Relaxed structures from a DFT study of Pd on Hf's site in HfO2 (Pca21)

They can include metastable forms and reference structures, such as a clean host or a free molecule. Learned potentials proposed many of the starting structures, and made any amorphous part.

A periodic cell (Hf31O64Pd, charge -2), relaxed in r2SCAN:
96
Lattice="10.4923 0 0 5.2462 -10.0601 0 5.2462 0 -10.1175" pbc="T T T"
Hf 18.552 -6.223 -10.108
Pd 10.778 -8.686 -9.939
O 14.527 -9.886 -8.9
O 19.736 -9.81 -8.932
O 9.25 -4.804 -8.851
O 11.886 -0.195 -8.9
O 6.641 -0.097 -8.905
O 11.865 -5.277 -8.82
O 17.129 -5.23 -8.84
O 14.502 -4.839 -8.846
O 16.425 -7.891 -8.308
O 8.574 -7.165 -8.255
O 13.757 -7.209 -8.293
O 11.198 -2.873 -8.324
O 5.949 -2.834 -8.316
O 13.819 -2.15 -8.302
O 8.553 -2.148 -8.299
Hf 5.075 -1.103 -7.673
Hf 18.197 -8.893 -7.647
Hf 15.556 -6.199 -7.584
Hf 7.688 -3.851 -7.595
Hf 12.938 -3.856 -7.581
Hf 10.318 -1.175 -7.628
Hf 12.941 -8.904 -7.543
Hf 10.286 -6.204 -7.478
O 11.125 -8.007 -7.432
O 9.107 -9.853 -6.387
O 14.367 -9.883 -6.371
O 11.73 -0.193 -6.395
O 6.432 -5.213 -6.321
O 11.714 -5.222 -6.28
O 9.062 -4.842 -6.316
O 14.319 -4.832 -6.32
O 6.523 -0.289 -6.347
O 7.194 -7.892 -5.803
O 15.065 -7.181 -5.787
O 7.184 -2.895 -5.758
O 12.413 -2.854 -5.787
O 4.555 -2.157 -5.815
O 9.806 -2.179 -5.811
O 9.78 -7.083 -5.551
O 12.604 -8.014 -5.484
Hf 10.721 -8.829 -5.167
Hf 15.929 -8.901 -5.111
Hf 5.412 -3.831 -5.055
Hf 8.057 -1.185 -5.074
Hf 13.316 -1.155 -5.102
Hf 8.005 -6.207 -5.005
Hf 13.321 -6.2 -4.998
Hf 10.667 -3.844 -5.021
O 9.285 -9.853 -3.866
O 14.541 -9.864 -3.865
O 11.898 -0.165 -3.899
O 6.659 -5.195 -3.77
O 11.921 -5.211 -3.773
O 14.553 -4.854 -3.784
O 9.284 -4.835 -3.778
O 6.647 -0.208 -3.827
O 5.947 -7.89 -3.304
O 5.949 -2.841 -3.252
O 3.332 -2.177 -3.295
O 8.592 -2.208 -3.306
O 11.155 -7.908 -3.216
O 8.516 -7.178 -3.163
O 13.83 -7.171 -3.173
O 11.2 -2.86 -3.235
Hf 12.933 -8.9 -2.577
Hf 5.071 -1.131 -2.581
Hf 7.655 -8.936 -2.54
Hf 5.091 -6.245 -2.482
Hf 10.297 -6.226 -2.529
Hf 7.702 -3.837 -2.524
Hf 12.944 -3.844 -2.508
Hf 10.324 -1.133 -2.503
O 14.171 -10.047 -1.44
O 1.423 -0.436 -1.442
O 9.12 -9.828 -1.3
O 11.69 -5.244 -1.265
O 3.832 -4.851 -1.266
O 9.064 -4.837 -1.256
O 6.406 -0.186 -1.294
O 6.454 -5.2 -1.244
O 7.154 -7.879 -0.759
O 4.52 -2.177 -0.755
O 12.418 -7.91 -0.706
O 4.54 -7.154 -0.682
O 9.776 -7.178 -0.681
O 1.951 -2.938 -0.663
O 7.152 -2.852 -0.722
O 9.802 -2.197 -0.717
Hf 2.782 -1.147 -0.057
Hf 10.655 -8.889 -0.035
Hf 8.012 -6.207 -0.007
Hf 5.389 -3.86 -0.002
Hf 10.67 -3.87 0.001
Hf 8.045 -1.15 -0.041

A periodic cell (Hf31O64Pd, charge -2, atomic moments summing to 1.9 μB), relaxed in r2SCAN:
96
Lattice="10.4923 0 0 5.2462 -10.0601 0 5.2462 0 -10.1175" pbc="T T T"
Hf 15.917 -3.867 -10.107
Hf 13.293 -1.158 -10.116
Pd 10.757 -8.746 -9.916
O 14.515 -9.875 -8.87
O 11.886 -5.239 -8.852
O 9.264 -4.819 -8.855
O 11.866 -0.206 -8.875
O 19.693 -9.899 -8.838
O 17.136 -5.231 -8.845
O 14.518 -4.842 -8.849
O 6.681 -0.25 -8.791
O 16.439 -7.9 -8.299
O 8.563 -7.177 -8.278
O 13.813 -7.217 -8.325
O 5.937 -2.872 -8.289
O 11.198 -2.872 -8.307
O 8.577 -2.181 -8.295
O 13.819 -2.194 -8.288
O 11.2 -7.89 -7.965
Hf 12.938 -8.903 -7.568
Hf 18.203 -8.907 -7.627
Hf 15.563 -6.207 -7.594
Hf 7.682 -3.853 -7.592
Hf 12.939 -3.866 -7.582
Hf 10.31 -1.179 -7.611
Hf 5.07 -1.143 -7.617
Hf 10.292 -6.175 -7.55
O 11.718 -0.199 -6.364
O 9.092 -9.857 -6.324
O 14.341 -9.885 -6.342
O 6.44 -5.222 -6.321
O 11.698 -5.213 -6.306
O 9.063 -4.836 -6.313
O 14.32 -4.845 -6.324
O 6.462 -0.211 -6.296
O 7.182 -7.894 -5.793
O 15.04 -7.203 -5.795
O 7.169 -2.866 -5.771
O 12.416 -2.861 -5.768
O 4.545 -2.169 -5.777
O 9.8 -2.174 -5.789
O 12.469 -7.931 -5.672
O 9.798 -7.165 -5.706
Hf 10.678 -8.876 -5.061
Hf 15.927 -8.898 -5.089
Hf 5.417 -3.852 -5.051
Hf 8.051 -1.177 -5.054
Hf 13.3 -1.167 -5.066
Hf 8.035 -6.218 -5.034
Hf 13.301 -6.207 -5.035
Hf 10.665 -3.842 -5.03
O 11.899 -0.171 -3.856
O 9.291 -9.879 -3.807
O 14.544 -9.864 -3.832
O 6.684 -5.193 -3.795
O 11.918 -5.214 -3.787
O 14.544 -4.851 -3.792
O 9.298 -4.847 -3.789
O 6.67 -0.197 -3.784
O 5.953 -7.874 -3.302
O 3.324 -2.17 -3.251
O 8.588 -2.2 -3.291
O 11.183 -7.899 -3.228
O 8.577 -7.205 -3.243
O 13.817 -7.197 -3.24
O 11.194 -2.856 -3.231
O 5.948 -2.846 -3.248
Hf 7.662 -8.903 -2.515
Hf 12.955 -8.899 -2.522
Hf 5.075 -6.234 -2.489
Hf 10.318 -6.214 -2.526
Hf 7.702 -3.846 -2.526
Hf 12.941 -3.847 -2.512
Hf 5.074 -1.155 -2.528
Hf 10.328 -1.135 -2.489
O 14.203 -10.026 -1.379
O 1.352 -0.34 -1.366
O 9.105 -9.833 -1.27
O 6.451 -5.182 -1.269
O 11.705 -5.229 -1.27
O 3.832 -4.791 -1.268
O 9.076 -4.838 -1.268
O 6.413 -0.178 -1.266
O 7.222 -7.816 -0.817
O 12.415 -7.907 -0.702
O 9.819 -7.169 -0.699
O 4.499 -7.107 -0.749
O 1.934 -2.905 -0.672
O 7.153 -2.847 -0.724
O 4.53 -2.155 -0.72
O 9.795 -2.2 -0.707
Hf 10.65 -8.886 -0.01
Hf 8.033 -6.199 -0.012
Hf 13.313 -6.216 -0.005
Hf 5.4 -3.85 -0.009
Hf 2.764 -1.144 -0.024

A periodic cell (Hf31O64Pd), relaxed in r2SCAN:
96
Lattice="10.4923 0 0 5.2462 -10.0601 0 5.2462 0 -10.1175" pbc="T T T"
Hf 15.899 -8.877 -10.112
Hf 18.56 -6.259 -10.087
Hf 13.302 -6.159 -10.095
Pd 10.902 -8.814 -9.887
O 14.553 -9.872 -8.86
O 19.869 -9.848 -8.941
O 11.945 -0.162 -8.855
O 6.694 -0.136 -8.853
O 11.905 -5.213 -8.832
O 17.165 -5.221 -8.85
O 9.282 -4.806 -8.833
O 14.531 -4.822 -8.845
O 16.451 -7.872 -8.308
O 8.579 -7.173 -8.273
O 13.826 -7.184 -8.299
O 5.964 -2.835 -8.331
O 11.209 -2.839 -8.334
O 8.557 -2.144 -8.313
O 13.823 -2.136 -8.28
O 11.178 -7.874 -8.148
Hf 18.207 -8.864 -7.594
Hf 15.577 -6.193 -7.575
Hf 7.689 -3.847 -7.582
Hf 12.941 -3.833 -7.565
Hf 5.076 -1.166 -7.599
Hf 10.338 -1.168 -7.595
Hf 13 -8.859 -7.545
Hf 10.296 -6.137 -7.543
O 9.087 -9.866 -6.357
O 14.344 -9.87 -6.336
O 6.445 -5.212 -6.315
O 11.692 -5.189 -6.302
O 9.057 -4.836 -6.305
O 14.318 -4.835 -6.31
O 6.476 -0.191 -6.341
O 11.712 -0.187 -6.328
O 7.174 -7.89 -5.786
O 12.422 -7.882 -5.766
O 15.035 -7.21 -5.787
O 7.153 -2.856 -5.786
O 12.404 -2.844 -5.778
O 4.544 -2.165 -5.781
O 9.79 -2.178 -5.817
O 9.788 -7.187 -5.744
Hf 10.666 -8.885 -5.068
Hf 15.919 -8.893 -5.061
Hf 8.049 -1.181 -5.068
Hf 13.293 -1.168 -5.064
Hf 8.035 -6.214 -5.033
Hf 13.303 -6.197 -5.03
Hf 5.414 -3.85 -5.039
Hf 10.659 -3.831 -5.017
O 9.272 -9.865 -3.811
O 14.532 -9.875 -3.837
O 6.663 -5.22 -3.784
O 11.918 -5.221 -3.787
O 9.292 -4.869 -3.787
O 14.545 -4.861 -3.771
O 6.653 -0.206 -3.806
O 11.906 -0.207 -3.786
O 5.957 -7.891 -3.273
O 11.171 -7.894 -3.264
O 3.322 -2.189 -3.268
O 8.587 -2.222 -3.32
O 8.544 -7.206 -3.211
O 13.825 -7.216 -3.238
O 5.948 -2.861 -3.244
O 11.195 -2.868 -3.23
Hf 7.661 -8.904 -2.516
Hf 12.926 -8.905 -2.533
Hf 5.089 -6.255 -2.492
Hf 10.32 -6.217 -2.524
Hf 7.7 -3.859 -2.533
Hf 12.944 -3.871 -2.52
Hf 5.057 -1.176 -2.542
Hf 10.274 -1.157 -2.502
O 8.873 -0.011 -1.41
O 9.026 -9.901 -1.277
O 6.471 -5.23 -1.254
O 11.702 -5.231 -1.263
O 9.083 -4.839 -1.263
O 6.35 -0.178 -1.257
O 1.122 -0.128 -1.256
O 3.836 -4.913 -1.242
O 12.407 -7.896 -0.723
O 4.609 -7.274 -0.663
O 9.764 -7.206 -0.72
O 1.918 -2.852 -0.738
O 7.152 -2.86 -0.742
O 4.518 -2.208 -0.738
O 9.779 -2.216 -0.722
O 7.207 -7.9 -0.646
Hf 5.424 -3.867 -0.004
Hf 10.675 -3.865 -0.011
Hf 2.8 -1.188 -0.011
Hf 8.031 -1.182 -0.014

A periodic cell (Hf31O64Pd, charge +2), relaxed in r2SCAN:
96
Lattice="10.4923 0 0 5.2462 -10.0601 0 5.2462 0 -10.1175" pbc="T T T"
Hf 15.906 -8.864 -10.105
Hf 13.343 -6.035 -10.075
Hf 18.382 -6.138 -10.028
Pd 10.977 -9.046 -9.771
O 19.933 -9.96 -8.913
O 14.586 -9.883 -8.863
O 11.866 -5.233 -8.836
O 17.109 -5.188 -8.818
O 9.242 -4.812 -8.846
O 14.497 -4.813 -8.846
O 11.983 -0.124 -8.849
O 6.749 -0.279 -8.746
O 8.633 -7.225 -8.409
O 11.202 -2.843 -8.354
O 16.469 -7.819 -8.347
O 13.8 -7.206 -8.349
O 5.945 -2.867 -8.295
O 8.579 -2.153 -8.309
O 13.813 -2.151 -8.263
O 11.161 -7.98 -8.089
Hf 18.212 -8.848 -7.579
Hf 10.286 -6.165 -7.556
Hf 15.545 -6.193 -7.55
Hf 7.698 -3.823 -7.556
Hf 10.348 -1.177 -7.578
Hf 13.018 -8.86 -7.486
Hf 12.91 -3.826 -7.547
Hf 5.086 -1.224 -7.523
O 9.072 -9.876 -6.354
O 14.348 -9.886 -6.323
O 6.435 -5.214 -6.318
O 11.673 -5.205 -6.297
O 9.054 -4.861 -6.32
O 14.298 -4.841 -6.314
O 6.472 -0.188 -6.29
O 11.705 -0.183 -6.323
O 7.15 -7.873 -5.831
O 9.755 -7.207 -5.781
O 15.002 -7.216 -5.805
O 7.142 -2.845 -5.783
O 12.379 -2.85 -5.776
O 9.771 -2.192 -5.81
O 12.419 -7.88 -5.739
O 4.515 -2.167 -5.742
Hf 10.657 -8.882 -5.064
Hf 15.902 -8.892 -5.071
Hf 8.027 -6.215 -5.051
Hf 5.412 -3.841 -5.061
Hf 13.266 -1.178 -5.067
Hf 13.27 -6.183 -5.02
Hf 10.642 -3.838 -5.008
Hf 8.039 -1.169 -5.048
O 9.246 -9.859 -3.813
O 14.522 -9.86 -3.829
O 6.645 -5.2 -3.811
O 11.908 -5.219 -3.763
O 9.269 -4.87 -3.79
O 14.522 -4.811 -3.795
O 6.635 -0.201 -3.783
O 11.883 -0.213 -3.788
O 6.005 -7.865 -3.34
O 11.176 -7.874 -3.264
O 5.948 -2.85 -3.252
O 8.596 -2.197 -3.299
O 8.544 -7.215 -3.235
O 13.886 -7.209 -3.222
O 11.197 -2.868 -3.208
O 3.302 -2.17 -3.242
Hf 5.143 -6.162 -2.65
Hf 7.689 -8.948 -2.62
Hf 12.929 -8.893 -2.543
Hf 10.298 -6.211 -2.531
Hf 12.93 -3.858 -2.508
Hf 7.697 -3.829 -2.54
Hf 5.062 -1.172 -2.547
Hf 10.264 -1.139 -2.494
O 14.137 -10.024 -1.382
O 8.99 -9.854 -1.263
O 6.489 -5.196 -1.29
O 9.095 -4.788 -1.262
O 11.653 -5.221 -1.234
O 3.853 -5.096 -1.244
O 1.172 -0.156 -1.224
O 6.34 -0.159 -1.245
O 5.374 -7.406 -0.768
O 4.511 -2.237 -0.77
O 12.466 -7.846 -0.74
O 6.833 -7.701 -0.72
O 9.647 -7.233 -0.736
O 1.938 -2.897 -0.695
O 7.152 -2.854 -0.733
O 9.785 -2.174 -0.716
Hf 5.415 -3.881 -0.003
Hf 10.649 -3.812 0.001
Hf 2.845 -1.22 -0.01
Hf 8.027 -1.176 -0.01

A periodic cell (Hf31O64Pd, charge -4), relaxed in r2SCAN:
96
Lattice="10.4923 0 0 5.2462 -10.0601 0 5.2462 0 -10.1175" pbc="T T T"
Hf 15.897 -3.882 -10.087
Hf 10.611 -3.803 -10.092
Hf 13.31 -1.132 -10.104
Hf 13.211 -6.255 -10.041
Pd 11.295 -8.041 -9.631
O 14.486 -9.888 -8.89
O 9.272 -4.857 -8.854
O 11.832 -0.22 -8.893
O 19.649 -9.939 -8.816
O 11.9 -5.171 -8.797
O 17.136 -5.25 -8.837
O 14.521 -4.872 -8.837
O 6.693 -0.406 -8.716
O 16.425 -7.926 -8.292
O 8.552 -7.182 -8.267
O 5.922 -2.921 -8.261
O 11.211 -2.856 -8.273
O 8.611 -2.243 -8.322
O 13.84 -2.239 -8.304
O 13.803 -7.19 -8.198
Hf 18.228 -8.94 -7.654
Hf 12.876 -8.933 -7.583
O 11.028 -8.103 -7.592
Hf 15.576 -6.222 -7.583
Hf 7.684 -3.872 -7.593
Hf 12.957 -3.869 -7.558
Hf 10.289 -1.184 -7.625
Hf 5.077 -1.125 -7.637
Hf 10.309 -6.228 -7.533
O 14.345 -9.911 -6.367
O 11.742 -0.236 -6.396
O 9.104 -9.871 -6.312
O 6.453 -5.242 -6.299
O 11.716 -5.249 -6.279
O 9.081 -4.849 -6.321
O 14.344 -4.843 -6.303
O 6.477 -0.264 -6.243
O 7.206 -7.919 -5.822
O 15.065 -7.206 -5.791
O 7.187 -2.89 -5.765
O 4.548 -2.196 -5.774
O 9.807 -2.188 -5.782
O 12.426 -2.885 -5.742
O 12.526 -7.971 -5.584
O 9.807 -7.119 -5.644
Hf 10.701 -8.857 -5.093
Hf 15.926 -8.924 -5.144
Hf 13.318 -1.186 -5.074
Hf 8.037 -6.232 -5.034
Hf 13.329 -6.22 -5.014
Hf 5.43 -3.868 -5.031
Hf 10.67 -3.864 -5.02
Hf 8.052 -1.185 -5.042
O 14.559 -9.882 -3.851
O 11.894 -0.202 -3.894
O 9.307 -9.895 -3.827
O 6.724 -5.186 -3.764
O 11.935 -5.217 -3.768
O 9.311 -4.852 -3.774
O 14.582 -4.876 -3.767
O 6.684 -0.185 -3.763
O 5.943 -7.89 -3.437
O 8.612 -7.244 -3.309
O 5.946 -2.825 -3.256
O 8.583 -2.211 -3.281
O 11.177 -7.897 -3.205
O 13.83 -7.204 -3.249
O 11.185 -2.858 -3.222
O 3.319 -2.178 -3.248
Hf 7.645 -8.922 -2.593
Hf 12.957 -8.877 -2.51
Hf 10.28 -6.229 -2.503
Hf 12.938 -3.853 -2.496
Hf 7.69 -3.838 -2.478
Hf 5.076 -1.145 -2.529
Hf 10.327 -1.126 -2.47
Hf 5.132 -6.309 -2.444
O 14.175 -10.05 -1.404
O 1.354 -0.307 -1.384
O 9.072 -9.79 -1.287
O 11.676 -5.236 -1.255
O 9.032 -4.855 -1.251
O 6.387 -0.165 -1.267
O 7.117 -7.548 -1.228
O 6.366 -5.089 -1.233
O 3.798 -4.764 -1.239
O 4.385 -7.174 -0.846
O 12.362 -7.901 -0.698
O 9.752 -7.186 -0.655
O 1.907 -2.896 -0.667
O 7.133 -2.806 -0.709
O 9.792 -2.213 -0.705
O 4.509 -2.121 -0.725
Hf 10.627 -8.898 -0.012
Hf 13.328 -6.228 -0.012
Hf 2.711 -1.112 -0.031

A periodic cell (Hf31O64Pd, charge -3, atomic moments summing to 1 μB), relaxed in r2SCAN:
96
Lattice="10.4923 0 0 5.2462 -10.0601 0 5.2462 0 -10.1175" pbc="T T T"
Hf 15.91 -3.873 -10.099
Hf 10.627 -3.845 -10.115
Pd 10.846 -8.563 -9.862
O 14.513 -9.884 -8.893
O 9.251 -4.827 -8.854
O 11.849 -0.22 -8.891
O 19.666 -9.902 -8.848
O 11.86 -5.282 -8.818
O 17.126 -5.24 -8.838
O 14.507 -4.86 -8.842
O 6.676 -0.225 -8.806
O 16.42 -7.913 -8.29
O 8.563 -7.18 -8.255
O 13.743 -7.229 -8.287
O 5.94 -2.87 -8.287
O 11.194 -2.889 -8.297
O 8.575 -2.187 -8.296
O 13.823 -2.214 -8.294
Hf 18.205 -8.928 -7.646
Hf 15.553 -6.215 -7.589
Hf 7.687 -3.866 -7.595
Hf 12.937 -3.883 -7.578
Hf 10.305 -1.185 -7.627
Hf 5.07 -1.119 -7.647
Hf 12.913 -8.938 -7.544
Hf 10.288 -6.242 -7.496
O 11.083 -8.073 -7.398
O 14.357 -9.898 -6.366
O 11.729 -0.21 -6.388
O 9.1 -9.866 -6.343
O 6.434 -5.23 -6.32
O 11.714 -5.248 -6.28
O 9.073 -4.852 -6.325
O 14.324 -4.845 -6.32
O 6.509 -0.303 -6.291
O 7.198 -7.905 -5.797
O 15.062 -7.191 -5.789
O 7.191 -2.905 -5.75
O 12.419 -2.873 -5.769
O 4.549 -2.174 -5.788
O 9.806 -2.184 -5.792
O 9.785 -7.081 -5.559
O 12.6 -8.014 -5.485
Hf 10.719 -8.835 -5.154
Hf 15.931 -8.904 -5.11
Hf 8.054 -1.189 -5.055
Hf 13.312 -1.165 -5.081
Hf 8.011 -6.214 -5.011
Hf 13.318 -6.206 -5.001
Hf 10.667 -3.856 -5.026
Hf 5.419 -3.847 -5.05
O 14.542 -9.859 -3.851
O 11.89 -0.173 -3.89
O 9.293 -9.86 -3.846
O 6.676 -5.181 -3.772
O 11.918 -5.208 -3.772
O 9.286 -4.824 -3.777
O 14.548 -4.848 -3.791
O 6.657 -0.202 -3.797
O 5.95 -7.87 -3.334
O 3.325 -2.164 -3.266
O 8.584 -2.193 -3.28
O 11.166 -7.902 -3.205
O 8.554 -7.181 -3.211
O 13.822 -7.167 -3.181
O 11.189 -2.85 -3.233
O 5.943 -2.835 -3.247
Hf 12.943 -8.896 -2.552
Hf 5.075 -1.127 -2.556
Hf 7.663 -8.914 -2.548
Hf 5.086 -6.235 -2.48
Hf 10.301 -6.221 -2.523
Hf 7.698 -3.832 -2.51
Hf 12.932 -3.833 -2.504
Hf 10.329 -1.117 -2.482
O 14.184 -10.035 -1.411
O 1.411 -0.396 -1.418
O 9.119 -9.816 -1.292
O 11.696 -5.228 -1.265
O 3.825 -4.768 -1.272
O 9.061 -4.837 -1.255
O 6.413 -0.176 -1.28
O 6.442 -5.166 -1.247
O 7.251 -7.789 -0.901
O 12.424 -7.913 -0.69
O 9.823 -7.155 -0.665
O 4.504 -7.056 -0.739
O 1.932 -2.916 -0.656
O 7.148 -2.843 -0.708
O 9.8 -2.199 -0.706
O 4.526 -2.147 -0.726
Hf 10.652 -8.887 -0.024
Hf 8.002 -6.218 -0.005
Hf 13.317 -6.208 -0.008
Hf 2.761 -1.129 -0.037
Hf 8.055 -1.143 -0.009

A periodic cell (Hf31O64Pd, charge -1, atomic moments summing to 0.9 μB), relaxed in r2SCAN:
96
Lattice="10.4923 0 0 5.2462 -10.0601 0 5.2462 0 -10.1175" pbc="T T T"
Hf 13.282 -6.192 -10.109
Hf 18.539 -6.229 -10.096
Hf 15.918 -3.869 -10.116
Pd 10.774 -8.75 -9.906
O 14.521 -9.873 -8.873
O 19.764 -9.815 -8.911
O 11.901 -0.182 -8.878
O 6.637 -0.128 -8.885
O 11.887 -5.227 -8.84
O 17.139 -5.223 -8.839
O 9.263 -4.8 -8.844
O 14.513 -4.828 -8.847
O 16.439 -7.882 -8.308
O 8.567 -7.162 -8.264
O 13.816 -7.196 -8.304
O 11.198 -2.855 -8.324
O 5.945 -2.839 -8.309
O 8.547 -2.139 -8.293
O 13.816 -2.136 -8.292
O 11.206 -7.871 -7.952
Hf 12.966 -8.877 -7.559
Hf 18.192 -8.877 -7.615
Hf 15.566 -6.193 -7.579
Hf 7.684 -3.84 -7.586
Hf 12.942 -3.842 -7.577
Hf 10.318 -1.17 -7.608
Hf 5.073 -1.133 -7.63
Hf 10.29 -6.147 -7.53
O 9.096 -9.854 -6.358
O 11.717 -0.187 -6.367
O 14.351 -9.872 -6.343
O 6.441 -5.209 -6.315
O 11.7 -5.198 -6.301
O 9.058 -4.831 -6.305
O 14.316 -4.833 -6.316
O 6.48 -0.211 -6.341
O 7.176 -7.887 -5.789
O 15.045 -7.195 -5.782
O 7.165 -2.866 -5.768
O 12.41 -2.848 -5.78
O 4.55 -2.159 -5.795
O 9.8 -2.175 -5.802
O 12.472 -7.928 -5.674
O 9.794 -7.162 -5.692
Hf 10.681 -8.876 -5.075
Hf 15.921 -8.899 -5.082
Hf 8.056 -1.18 -5.066
Hf 13.302 -1.164 -5.079
Hf 8.031 -6.215 -5.024
Hf 13.304 -6.2 -5.026
Hf 5.412 -3.846 -5.048
Hf 10.665 -3.839 -5.019
O 11.902 -0.175 -3.863
O 9.282 -9.876 -3.821
O 14.538 -9.872 -3.838
O 6.667 -5.214 -3.781
O 11.921 -5.218 -3.782
O 9.294 -4.86 -3.783
O 14.549 -4.86 -3.78
O 6.659 -0.205 -3.808
O 5.95 -7.9 -3.265
O 3.329 -2.186 -3.272
O 8.593 -2.214 -3.303
O 11.176 -7.907 -3.235
O 8.545 -7.208 -3.201
O 13.826 -7.204 -3.219
O 5.953 -2.857 -3.246
O 11.203 -2.866 -3.227
Hf 7.658 -8.938 -2.518
Hf 12.947 -8.909 -2.537
Hf 5.087 -6.246 -2.493
Hf 10.311 -6.224 -2.523
Hf 7.705 -3.854 -2.529
Hf 12.948 -3.862 -2.508
Hf 5.071 -1.165 -2.548
Hf 10.324 -1.145 -2.498
O 14.2 -10.029 -1.393
O 1.363 -0.371 -1.381
O 9.108 -9.85 -1.276
O 6.46 -5.219 -1.255
O 11.693 -5.244 -1.263
O 3.836 -4.882 -1.256
O 9.073 -4.844 -1.26
O 6.409 -0.191 -1.275
O 7.15 -7.898 -0.697
O 12.41 -7.904 -0.711
O 4.546 -7.198 -0.666
O 9.769 -7.196 -0.703
O 1.948 -2.927 -0.675
O 7.155 -2.857 -0.73
O 4.521 -2.186 -0.743
O 9.794 -2.202 -0.713
Hf 10.655 -8.892 -0.014
Hf 5.408 -3.861 -0.005
Hf 2.779 -1.163 -0.044
Hf 8.04 -1.162 -0.027

A periodic cell (Hf31O64Pd, charge +1, atomic moments summing to 0.9 μB), relaxed in r2SCAN:
96
Lattice="10.4923 0 0 5.2462 -10.0601 0 5.2462 0 -10.1175" pbc="T T T"
Hf 15.907 -8.883 -10.104
Hf 13.313 -6.164 -10.08
Hf 18.469 -6.195 -10.052
Hf 10.671 -3.873 -10.113
Pd 10.919 -8.853 -9.886
O 14.57 -9.874 -8.859
O 19.871 -9.859 -8.943
O 11.954 -0.153 -8.852
O 6.709 -0.124 -8.858
O 11.903 -5.22 -8.83
O 17.148 -5.193 -8.836
O 9.275 -4.816 -8.842
O 14.531 -4.827 -8.842
O 16.468 -7.852 -8.319
O 8.588 -7.167 -8.3
O 13.838 -7.187 -8.29
O 5.973 -2.818 -8.333
O 11.211 -2.842 -8.338
O 8.572 -2.14 -8.31
O 13.828 -2.142 -8.288
O 11.184 -7.883 -8.16
Hf 18.215 -8.855 -7.592
Hf 15.574 -6.191 -7.557
Hf 7.693 -3.827 -7.568
Hf 12.942 -3.832 -7.561
Hf 5.072 -1.165 -7.593
Hf 10.355 -1.169 -7.583
Hf 13.015 -8.857 -7.53
Hf 10.297 -6.138 -7.533
O 9.087 -9.864 -6.359
O 14.355 -9.868 -6.334
O 6.448 -5.202 -6.314
O 11.692 -5.19 -6.297
O 9.063 -4.835 -6.312
O 14.313 -4.837 -6.308
O 6.482 -0.187 -6.347
O 11.716 -0.176 -6.323
O 7.165 -7.881 -5.792
O 12.42 -7.881 -5.761
O 9.781 -7.188 -5.752
O 15.029 -7.205 -5.771
O 7.151 -2.85 -5.785
O 12.399 -2.839 -5.78
O 4.535 -2.158 -5.786
O 9.788 -2.177 -5.81
Hf 10.658 -8.887 -5.071
Hf 15.919 -8.891 -5.052
Hf 5.409 -3.83 -5.056
Hf 8.048 -1.176 -5.073
Hf 13.285 -1.163 -5.059
Hf 8.038 -6.213 -5.038
Hf 13.286 -6.193 -5.031
Hf 10.66 -3.828 -5.013
O 9.269 -9.866 -3.81
O 14.523 -9.874 -3.839
O 6.653 -5.215 -3.79
O 11.917 -5.22 -3.775
O 9.285 -4.866 -3.788
O 14.536 -4.843 -3.791
O 6.642 -0.213 -3.812
O 11.903 -0.204 -3.774
O 5.964 -7.88 -3.267
O 11.18 -7.891 -3.268
O 3.325 -2.194 -3.27
O 8.585 -2.221 -3.318
O 8.549 -7.206 -3.217
O 13.849 -7.213 -3.21
O 5.948 -2.868 -3.247
O 11.197 -2.869 -3.225
Hf 12.923 -8.917 -2.557
Hf 5.11 -6.195 -2.591
Hf 7.67 -8.902 -2.517
Hf 10.319 -6.217 -2.527
Hf 7.703 -3.854 -2.532
Hf 12.94 -3.866 -2.513
Hf 5.053 -1.18 -2.543
Hf 10.268 -1.157 -2.507
O 8.874 -0.003 -1.412
O 9.019 -9.915 -1.275
O 9.07 -4.846 -1.258
O 6.351 -0.169 -1.262
O 1.106 -0.121 -1.252
O 6.44 -5.278 -1.244
O 11.682 -5.218 -1.247
O 3.837 -4.981 -1.246
O 12.462 -7.877 -0.73
O 4.615 -7.417 -0.676
O 9.781 -7.214 -0.72
O 1.916 -2.856 -0.733
O 7.148 -2.872 -0.742
O 4.515 -2.227 -0.746
O 9.768 -2.208 -0.731
O 7.214 -7.908 -0.636
Hf 10.652 -3.843 -0.003
Hf 2.818 -1.205 -0.004
Hf 8.028 -1.181 -0.016
